Relaxed structures: Pt3NiGe2Si2

A uniaxial stress strained Pt3NiGe2Si2 along [001]. Positive strain is tensile. Indices refer to the conventional cell of the ordered crystal (Pm). The atoms and the rest of the lattice relaxed, so that the only stress is the imposed one.

Pt3NiGe2Si2 (Pm), relaxed in PBEsol (GPAW):
{"group": "Pm", "cell": {"a": 5.523, "b": 7.184, "c": 5.991, "beta": 90.03}, "sites": [["Ge", "1a", 0.2974, 0, 0.9033], ["Ge", "1b", 0.8311, 0.5, 0.5946], ["Ge", "2c", 0.689, 0.25, 0.0773], ["Ni", "2c", 0.005, 0.2474, 0.7981], ["Pt", "1a", 0.001, 0, 0.203], ["Pt", "1a", 0.4997, 0, 0.3216], ["Pt", "1b", 0.0077, 0.5, 0.1805], ["Pt", "1b", 0.494, 0.5, 0.3095], ["Pt", "2c", 0.4993, 0.2527, 0.692], ["Si", "1a", 0.8255, 0, 0.5982], ["Si", "1b", 0.3079, 0.5, 0.9036], ["Si", "2c", 0.1746, 0.2506, 0.4255]]}

Pt3NiGe2Si2 (Pm), relaxed in r2SCAN (VASP):
{"group": "Pm", "cell": {"a": 5.543, "b": 7.199, "c": 6.03, "beta": 90.03}, "sites": [["Ge", "1a", 0.2939, 0, 0.0962], ["Ge", "1b", 0.829, 0.5, 0.4081], ["Ge", "2c", 0.6912, 0.25, 0.9233], ["Ni", "2c", 0.0011, 0.2471, 0.2065], ["Pt", "1a", 0.0047, 0, 0.7934], ["Pt", "1a", 0.5031, 0, 0.6788], ["Pt", "1b", 0.0113, 0.5, 0.8187], ["Pt", "1b", 0.4968, 0.5, 0.6919], ["Pt", "2c", 0.4952, 0.2528, 0.3046], ["Si", "1a", 0.8242, 0, 0.4044], ["Si", "1b", 0.3099, 0.5, 0.0929], ["Si", "2c", 0.1762, 0.2508, 0.5733]]}

Pt3NiGe2Si2 (Pm), relaxed in revPBE (SIESTA):
{"group": "Pm", "cell": {"a": 5.635, "b": 7.303, "c": 6.113, "beta": 90.0}, "sites": [["Ge", "1a", 0.2971, 0, 0.0952], ["Ge", "1b", 0.8307, 0.5, 0.4064], ["Ge", "2c", 0.6904, 0.2503, 0.9222], ["Ni", "2c", 0.004, 0.2461, 0.2052], ["Pt", "1a", 0.0033, 0, 0.7919], ["Pt", "1a", 0.5001, 0, 0.675], ["Pt", "1b", 0.0116, 0.5, 0.8206], ["Pt", "1b", 0.4928, 0.5, 0.691], ["Pt", "2c", 0.4958, 0.2542, 0.3078], ["Si", "1a", 0.8226, 0, 0.4018], ["Si", "1b", 0.3079, 0.5, 0.0966], ["Si", "2c", 0.1767, 0.2507, 0.5755]]}

Pt3NiGe2Si2 (Pm), -2.4% uniaxial strain along [001], relaxed in PBEsol (GPAW):
{"group": "Pm", "cell": {"a": 5.563, "b": 7.254, "c": 5.847, "beta": 90.13}, "sites": [["Ge", "1a", 0.3018, 0, 0.9009], ["Ge", "1b", 0.8314, 0.5, 0.5995], ["Ge", "2c", 0.6892, 0.2503, 0.0809], ["Ni", "2c", 0.0055, 0.2463, 0.8003], ["Pt", "1a", 0.4985, 0, 0.3207], ["Pt", "1a", 0.9995, 0, 0.1989], ["Pt", "1b", 0.0071, 0.5, 0.179], ["Pt", "1b", 0.493, 0.5, 0.3092], ["Pt", "2c", 0.4991, 0.2532, 0.6903], ["Si", "1a", 0.826, 0, 0.6006], ["Si", "1b", 0.3116, 0.5, 0.9025], ["Si", "2c", 0.1718, 0.2501, 0.4229]]}

Pt3NiGe2Si2 (Pm), -2.4% uniaxial strain along [001], relaxed in r2SCAN (VASP):
{"group": "Pm", "cell": {"a": 5.59, "b": 7.258, "c": 5.885, "beta": 90.11}, "sites": [["Ge", "1a", 0.3, 0, 0.9026], ["Ge", "1b", 0.8296, 0.5, 0.5968], ["Ge", "2c", 0.6911, 0.2503, 0.0797], ["Ni", "2c", 0.0012, 0.2458, 0.7964], ["Pt", "1a", 0.0032, 0, 0.2017], ["Pt", "1a", 0.5021, 0, 0.32], ["Pt", "1b", 0.0112, 0.5, 0.1798], ["Pt", "1b", 0.4963, 0.5, 0.3078], ["Pt", "2c", 0.4946, 0.2534, 0.6933], ["Si", "1a", 0.8248, 0, 0.5972], ["Si", "1b", 0.314, 0.5, 0.9065], ["Si", "2c", 0.1726, 0.2503, 0.4245]]}

Pt3NiGe2Si2 (Pm), -2.4% uniaxial strain along [001], relaxed in revPBE (SIESTA):
{"group": "Pm", "cell": {"a": 5.673, "b": 7.375, "c": 5.966, "beta": 90.15}, "sites": [["Ge", "1a", 0.3011, 0, 0.9014], ["Ge", "1b", 0.8313, 0.5, 0.5985], ["Ge", "2c", 0.6904, 0.2504, 0.0818], ["Ni", "2c", 0.0048, 0.245, 0.797], ["Pt", "1a", 0.0014, 0, 0.2037], ["Pt", "1a", 0.4983, 0, 0.3243], ["Pt", "1b", 0.0106, 0.5, 0.1779], ["Pt", "1b", 0.4912, 0.5, 0.3086], ["Pt", "2c", 0.4964, 0.2548, 0.6907], ["Si", "1a", 0.823, 0, 0.6006], ["Si", "1b", 0.3118, 0.5, 0.9025], ["Si", "2c", 0.1741, 0.2502, 0.4217]]}

Pt3NiGe2Si2 (Pm), -1.2% uniaxial strain along [001], relaxed in PBEsol (GPAW):
{"group": "Pm", "cell": {"a": 5.542, "b": 7.218, "c": 5.919, "beta": 90.08}, "sites": [["Ge", "1a", 0.2998, 0, 0.9022], ["Ge", "1b", 0.8313, 0.5, 0.597], ["Ge", "2c", 0.689, 0.2502, 0.079], ["Ni", "2c", 0.0053, 0.2468, 0.7993], ["Pt", "1a", 0.0002, 0, 0.2009], ["Pt", "1a", 0.499, 0, 0.3211], ["Pt", "1b", 0.0074, 0.5, 0.1798], ["Pt", "1b", 0.4935, 0.5, 0.3093], ["Pt", "2c", 0.4992, 0.253, 0.6911], ["Si", "1a", 0.8257, 0, 0.5993], ["Si", "1b", 0.3098, 0.5, 0.9032], ["Si", "2c", 0.1732, 0.2503, 0.4242]]}

Pt3NiGe2Si2 (Pm), -1.2% uniaxial strain along [001], relaxed in r2SCAN (VASP):
{"group": "Pm", "cell": {"a": 5.566, "b": 7.228, "c": 5.958, "beta": 90.05}, "sites": [["Ge", "1a", 0.2973, 0, 0.9033], ["Ge", "1b", 0.8294, 0.5, 0.5944], ["Ge", "2c", 0.6911, 0.2502, 0.0781], ["Ni", "2c", 0.0011, 0.2463, 0.795], ["Pt", "1a", 0.0039, 0, 0.204], ["Pt", "1a", 0.5026, 0, 0.3205], ["Pt", "1b", 0.0112, 0.5, 0.1806], ["Pt", "1b", 0.4964, 0.5, 0.308], ["Pt", "2c", 0.4949, 0.2531, 0.6942], ["Si", "1a", 0.8244, 0, 0.5963], ["Si", "1b", 0.312, 0.5, 0.9069], ["Si", "2c", 0.1743, 0.2505, 0.4256]]}

Pt3NiGe2Si2 (Pm), -1.2% uniaxial strain along [001], relaxed in revPBE (SIESTA):
{"group": "Pm", "cell": {"a": 5.655, "b": 7.339, "c": 6.04, "beta": 90.07}, "sites": [["Ge", "1a", 0.299, 0, 0.9029], ["Ge", "1b", 0.8308, 0.5, 0.5957], ["Ge", "2c", 0.6904, 0.2503, 0.0799], ["Ni", "2c", 0.0044, 0.2458, 0.7958], ["Pt", "1a", 0.0025, 0, 0.206], ["Pt", "1a", 0.4994, 0, 0.325], ["Pt", "1b", 0.0109, 0.5, 0.1784], ["Pt", "1b", 0.4917, 0.5, 0.3086], ["Pt", "2c", 0.4961, 0.2546, 0.6915], ["Si", "1a", 0.8229, 0, 0.5995], ["Si", "1b", 0.3102, 0.5, 0.9033], ["Si", "2c", 0.1754, 0.2506, 0.4231]]}

Pt3NiGe2Si2 (Pm), +1.2% uniaxial strain along [001], relaxed in PBEsol (GPAW):
{"group": "Pm", "cell": {"a": 5.502, "b": 7.155, "c": 6.063, "beta": 90.04}, "sites": [["Ge", "1a", 0.2945, 0, 0.0958], ["Ge", "1b", 0.8309, 0.5, 0.4078], ["Ge", "2c", 0.6891, 0.2499, 0.9243], ["Ni", "2c", 0.0046, 0.248, 0.2033], ["Pt", "1a", 0.0018, 0, 0.7946], ["Pt", "1a", 0.5005, 0, 0.6778], ["Pt", "1b", 0.0082, 0.5, 0.8189], ["Pt", "1b", 0.4946, 0.5, 0.6903], ["Pt", "2c", 0.4992, 0.2524, 0.3069], ["Si", "1a", 0.8254, 0, 0.4027], ["Si", "1b", 0.3059, 0.5, 0.0962], ["Si", "2c", 0.1762, 0.2509, 0.5735]]}

Pt3NiGe2Si2 (Pm), +1.2% uniaxial strain along [001], relaxed in r2SCAN (VASP):
{"group": "Pm", "cell": {"a": 5.516, "b": 7.178, "c": 6.102, "beta": 90.12}, "sites": [["Ge", "1a", 0.2899, 0, 0.0961], ["Ge", "1b", 0.8288, 0.5, 0.4104], ["Ge", "2c", 0.6914, 0.2497, 0.9245], ["Ni", "2c", 0.0008, 0.248, 0.2082], ["Pt", "1a", 0.0057, 0, 0.7903], ["Pt", "1a", 0.5041, 0, 0.6781], ["Pt", "1b", 0.0113, 0.5, 0.8181], ["Pt", "1b", 0.4971, 0.5, 0.6917], ["Pt", "2c", 0.4954, 0.2524, 0.3034], ["Si", "1a", 0.824, 0, 0.4048], ["Si", "1b", 0.3075, 0.5, 0.0933], ["Si", "2c", 0.1782, 0.2512, 0.5726]]}

Pt3NiGe2Si2 (Pm), +1.2% uniaxial strain along [001], relaxed in revPBE (SIESTA):
{"group": "Pm", "cell": {"a": 5.618, "b": 7.265, "c": 6.186, "beta": 90.06}, "sites": [["Ge", "1a", 0.2946, 0, 0.0936], ["Ge", "1b", 0.8305, 0.5, 0.4101], ["Ge", "2c", 0.6904, 0.2501, 0.9239], ["Ni", "2c", 0.0036, 0.2473, 0.2065], ["Pt", "1a", 0.0042, 0, 0.7892], ["Pt", "1a", 0.5012, 0, 0.6746], ["Pt", "1b", 0.0118, 0.5, 0.8205], ["Pt", "1b", 0.4931, 0.5, 0.6907], ["Pt", "2c", 0.4958, 0.2538, 0.3066], ["Si", "1a", 0.8225, 0, 0.4025], ["Si", "1b", 0.306, 0.5, 0.0964], ["Si", "2c", 0.1783, 0.2511, 0.5741]]}

Pt3NiGe2Si2 (Pm), +2.4% uniaxial strain along [001], relaxed in PBEsol (GPAW):
{"group": "Pm", "cell": {"a": 5.479, "b": 7.129, "c": 6.135, "beta": 90.13}, "sites": [["Ge", "1a", 0.291, 0, 0.0951], ["Ge", "1b", 0.8306, 0.5, 0.4102], ["Ge", "2c", 0.6893, 0.2496, 0.9255], ["Ni", "2c", 0.004, 0.2489, 0.2052], ["Pt", "1a", 0.0028, 0, 0.7918], ["Pt", "1a", 0.5015, 0, 0.677], ["Pt", "1b", 0.0086, 0.5, 0.8183], ["Pt", "1b", 0.4953, 0.5, 0.69], ["Pt", "2c", 0.4991, 0.252, 0.3056], ["Si", "1a", 0.8255, 0, 0.4035], ["Si", "1b", 0.3038, 0.5, 0.0964], ["Si", "2c", 0.1781, 0.2512, 0.5725]]}

Pt3NiGe2Si2 (Pm), +2.4% uniaxial strain along [001], relaxed in r2SCAN (VASP):
{"group": "Pm", "cell": {"a": 5.489, "b": 7.161, "c": 6.175, "beta": 90.25}, "sites": [["Ge", "1a", 0.2829, 0, 0.0971], ["Ge", "1b", 0.8282, 0.5, 0.4135], ["Ge", "2c", 0.6917, 0.2492, 0.9254], ["Ni", "2c", 0.0006, 0.2502, 0.211], ["Pt", "1a", 0.0075, 0, 0.7859], ["Pt", "1a", 0.5058, 0, 0.6766], ["Pt", "1b", 0.0111, 0.5, 0.8178], ["Pt", "1b", 0.4973, 0.5, 0.6915], ["Pt", "2c", 0.4957, 0.2517, 0.3014], ["Si", "1a", 0.8244, 0, 0.4042], ["Si", "1b", 0.3051, 0.5, 0.094], ["Si", "2c", 0.1808, 0.2519, 0.5719]]}

Pt3NiGe2Si2 (Pm), +2.4% uniaxial strain along [001], relaxed in revPBE (SIESTA):
{"group": "Pm", "cell": {"a": 5.597, "b": 7.233, "c": 6.26, "beta": 90.17}, "sites": [["Ge", "1a", 0.2899, 0, 0.0928], ["Ge", "1b", 0.83, 0.5, 0.4135], ["Ge", "2c", 0.6907, 0.2497, 0.9257], ["Ni", "2c", 0.003, 0.2488, 0.2082], ["Pt", "1a", 0.0054, 0, 0.7854], ["Pt", "1a", 0.5027, 0, 0.6738], ["Pt", "1b", 0.0119, 0.5, 0.8206], ["Pt", "1b", 0.4933, 0.5, 0.6903], ["Pt", "2c", 0.4959, 0.253, 0.3053], ["Si", "1a", 0.8227, 0, 0.4028], ["Si", "1b", 0.3042, 0.5, 0.0966], ["Si", "2c", 0.1804, 0.2517, 0.573]]}

Pt3NiGe2Si2 (Pm), +2.4% uniaxial strain along [001], other dimensions held, relaxed in PBEsol (GPAW):
{"group": "Pm", "cell": {"a": 5.523, "b": 7.184, "c": 6.135, "beta": 90.03}, "sites": [["Ge", "1a", 0.2908, 0, 0.9043], ["Ge", "1b", 0.8289, 0.5, 0.5905], ["Ge", "2c", 0.6905, 0.2497, 0.0756], ["Ni", "2c", 0.0029, 0.2485, 0.794], ["Pt", "1a", 0.0039, 0, 0.2086], ["Pt", "1a", 0.5025, 0, 0.3228], ["Pt", "1b", 0.0099, 0.5, 0.182], ["Pt", "1b", 0.4961, 0.5, 0.3094], ["Pt", "2c", 0.4976, 0.2523, 0.6949], ["Si", "1a", 0.8239, 0, 0.5968], ["Si", "1b", 0.3042, 0.5, 0.9039], ["Si", "2c", 0.1789, 0.2512, 0.4264]]}

Pt3NiGe2Si2 (Pm), +2.4% uniaxial strain along [001], other dimensions held, relaxed in r2SCAN (VASP):
{"group": "Pm", "cell": {"a": 5.542, "b": 7.2, "c": 6.175, "beta": 90.03}, "sites": [["Ge", "1a", 0.285, 0, 0.0964], ["Ge", "1b", 0.8266, 0.5, 0.4124], ["Ge", "2c", 0.693, 0.2495, 0.9246], ["Ni", "2c", 0.9991, 0.2488, 0.2115], ["Pt", "1a", 0.0084, 0, 0.7867], ["Pt", "1a", 0.5066, 0, 0.6773], ["Pt", "1b", 0.013, 0.5, 0.8174], ["Pt", "1b", 0.4984, 0.5, 0.692], ["Pt", "2c", 0.4936, 0.2522, 0.3012], ["Si", "1a", 0.8226, 0, 0.4051], ["Si", "1b", 0.306, 0.5, 0.0929], ["Si", "2c", 0.181, 0.2516, 0.5726]]}

Pt3NiGe2Si2 (Pm), +2.4% uniaxial strain along [001], other dimensions held, relaxed in revPBE (SIESTA):
{"group": "Pm", "cell": {"a": 5.636, "b": 7.301, "c": 6.26, "beta": 90.0}, "sites": [["Ge", "1a", 0.2918, 0, 0.9062], ["Ge", "1b", 0.8285, 0.5, 0.5884], ["Ge", "2c", 0.6916, 0.2495, 0.0757], ["Ni", "2c", 0.0017, 0.2472, 0.7912], ["Pt", "1a", 0.0065, 0, 0.2136], ["Pt", "1a", 0.5032, 0, 0.3263], ["Pt", "1b", 0.0136, 0.5, 0.1809], ["Pt", "1b", 0.4945, 0.5, 0.3091], ["Pt", "2c", 0.494, 0.254, 0.695], ["Si", "1a", 0.8213, 0, 0.5968], ["Si", "1b", 0.3039, 0.5, 0.9037], ["Si", "2c", 0.181, 0.2513, 0.4256]]}
